Relaxed structures: In3Al2PSb4

Films of In3Al2PSb4 with (010) faces were cut to different thicknesses. Each has the bulk's composition, and bare surfaces. Indices refer to the conventional cell of the ordered crystal (Cm). The in-plane lattice was held at the bulk's, and all atoms relaxed.

The (010) surface of In3Al2PSb4 (Cm), 4.4 Å film, relaxed in r2SCAN (VASP):
20
Lattice="13.2552 -0.0044 0 -2.9192 10.4191 0 0 0 15.2038" pbc="T T F"
Sb 9.064 1.302 6.022
Sb 10.477 5.761 6
Sb 4.608 7.712 6.113
Sb -1.008 9.974 6.168
P 3.113 3.484 6.818
Al 6.482 9.316 7.121
In 10.799 3.221 7.18
In -0.87 7.382 7.288
In 4.847 5.238 7.446
Al 3.436 1.289 7.515
Al 8.604 6.496 7.689
In 12.935 0.026 7.758
In 7.218 2.171 7.915
In 2.712 8.433 8.024
Al 1.314 4.109 8.082
P 8.281 8.691 8.386
Sb 7.08 4.762 9.036
Sb -0.56 2.505 9.091
Sb 5.309 0.554 9.204
Sb 0.977 6.513 9.182

The (010) surface of In3Al2PSb4 (Cm), 4.4 Å film, relaxed in PBEsol (VASP):
20
Lattice="13.1766 -0.0001 0 -2.8986 10.3721 0 0 0 15.2038" pbc="T T F"
Sb 9.04 1.293 6.039
Sb 10.413 5.736 6.019
Sb 4.615 7.688 6.096
Sb -1.031 9.919 6.161
P 3.101 3.468 6.713
In 10.737 3.217 7.223
Al 6.459 9.276 7.178
In -0.869 7.353 7.308
In 4.805 5.213 7.422
Al 3.396 1.289 7.495
Al 8.535 6.475 7.709
In 12.843 0.027 7.782
In 7.168 2.167 7.896
Al 1.32 4.09 8.026
In 2.699 8.403 7.98
P 8.24 8.654 8.491
Sb 7.006 4.733 9.043
Sb -0.524 2.502 9.108
Sb 5.274 0.551 9.185
Sb 1.002 6.48 9.165

The (010) surface of In3Al2PSb4 (Cm), 6.6 Å film, relaxed in r2SCAN (VASP):
30
Lattice="13.2552 -0.0044 0 -2.9192 10.4191 0 0 0 17.4075" pbc="T T F"
Sb 8.926 1.249 6.121
Sb 4.602 7.835 6.139
Sb -1.483 10.105 6.145
Sb 10.044 5.933 6.231
P 2.891 3.572 6.579
In 10.751 3.273 6.83
In 4.865 5.137 6.912
In -0.918 7.447 6.85
Al 3.344 1.337 7.007
Al 6.661 9.264 7.038
Sb 5.251 0.533 8.704
In 7.795 1.836 8.704
Sb -0.49 2.637 8.704
Al 1.888 3.948 8.704
Sb 6.984 4.592 8.704
Al 9.003 6.397 8.704
Sb 1.042 6.543 8.704
In 3.323 8.25 8.704
P 8.259 8.718 8.704
In -2.826 10.283 8.704
Al 3.344 1.337 10.4
Al 6.661 9.264 10.369
In 4.865 5.137 10.495
In 10.751 3.273 10.578
In -0.918 7.447 10.557
P 2.891 3.572 10.828
Sb 10.044 5.933 11.177
Sb 8.926 1.249 11.287
Sb 4.602 7.835 11.268
Sb -1.483 10.105 11.263

The (010) surface of In3Al2PSb4 (Cm), 6.6 Å film, relaxed in PBEsol (VASP):
30
Lattice="13.1766 -0.0001 0 -2.8986 10.3721 0 0 0 17.4075" pbc="T T F"
Sb 8.861 1.247 6.117
Sb 4.567 7.81 6.142
Sb -1.486 10.061 6.148
Sb 9.977 5.905 6.228
P 2.86 3.569 6.555
In 10.678 3.26 6.859
In 4.828 5.123 6.937
In -0.922 7.417 6.876
Al 3.316 1.335 7.036
Al 6.621 9.228 7.061
Sb 5.246 0.533 8.704
In 7.786 1.822 8.704
Sb -0.474 2.613 8.704
Al 1.903 3.923 8.704
Sb 6.954 4.57 8.704
Al 8.979 6.364 8.704
Sb 1.045 6.512 8.704
In 3.326 8.21 8.704
P 8.241 8.679 8.704
In -2.787 10.221 8.704
Al 6.621 9.228 10.347
Al 3.316 1.335 10.371
In 10.678 3.26 10.549
In 4.828 5.123 10.471
In -0.922 7.417 10.531
P 2.86 3.569 10.852
Sb 9.977 5.905 11.18
Sb 8.861 1.247 11.29
Sb 4.567 7.81 11.266
Sb -1.486 10.061 11.259

The (010) surface of In3Al2PSb4 (Cm), 8.8 Å film, relaxed in r2SCAN (VASP):
40
Lattice="13.2552 -0.0044 0 -2.9192 10.4191 0 0 0 19.6113" pbc="T T F"
Sb 8.996 1.255 6.111
Sb 4.634 7.857 6.057
Sb -1.476 10.081 6.068
Sb 9.997 5.912 6.227
P 2.872 3.588 6.617
In -1.006 7.443 6.936
In 10.729 3.298 6.995
In 4.79 5.21 7.029
Al 3.263 1.351 7.074
Al 6.579 9.29 7.191
In 3.142 8.339 8.444
In 7.641 1.946 8.512
In 10.326 10.252 8.527
Al 8.893 6.43 8.629
Sb 5.155 0.598 8.747
Al 1.829 3.966 8.682
Sb 0.985 6.53 8.699
Sb -0.499 2.618 8.806
Sb 6.867 4.658 8.803
P 8.184 8.735 8.837
P 3.016 3.528 10.774
Sb 4.669 7.826 10.806
Sb -1.22 9.87 10.809
Sb 9.072 1.318 10.912
Sb 10.323 5.806 10.864
Al 6.997 9.174 10.93
Al 3.725 1.223 10.983
In 5.158 5.045 11.085
In -0.446 7.158 11.099
In 11.229 3.127 11.167
Al 1.411 4.083 12.42
Al 8.431 6.559 12.537
In 12.877 -0.002 12.582
In 2.642 8.509 12.617
In 7.081 2.231 12.676
P 8.04 8.795 12.995
Sb 4.829 0.704 13.384
Sb 6.611 4.869 13.543
Sb 0.909 6.467 13.5
Sb -0.534 2.649 13.554

The (010) surface of In3Al2PSb4 (Cm), 8.8 Å film, relaxed in PBEsol (VASP):
40
Lattice="13.1766 -0.0001 0 -2.8986 10.3721 0 0 0 19.6113" pbc="T T F"
Sb 8.946 1.243 6.111
Sb 4.614 7.827 6.056
Sb -1.487 10.038 6.081
Sb 9.933 5.885 6.226
P 2.848 3.586 6.573
In 10.651 3.286 7.032
In -1.016 7.418 6.974
Al 3.225 1.353 7.106
In 4.758 5.194 7.052
Al 6.529 9.252 7.242
In 3.133 8.3 8.433
In 7.612 1.935 8.505
In 10.269 10.207 8.54
Al 8.859 6.402 8.631
Al 1.834 3.946 8.66
Sb 0.984 6.501 8.711
Sb 5.138 0.594 8.754
Sb -0.49 2.605 8.825
Sb 6.836 4.635 8.812
P 8.155 8.699 8.869
P 3.016 3.513 10.742
Sb 4.649 7.791 10.786
Sb -1.202 9.821 10.8
Sb 9.021 1.315 10.9
Sb 10.277 5.78 10.857
Al 3.72 1.216 10.98
Al 6.973 9.132 10.951
In 5.13 5.021 11.071
In -0.426 7.121 11.107
In 11.171 3.114 11.179
Al 1.39 4.066 12.369
Al 8.364 6.539 12.505
In 12.795 0.008 12.559
In 7.022 2.231 12.637
In 2.614 8.472 12.579
P 7.987 8.772 13.038
Sb 4.794 0.699 13.385
Sb 6.55 4.852 13.53
Sb 0.909 6.429 13.5
Sb -0.525 2.641 13.555
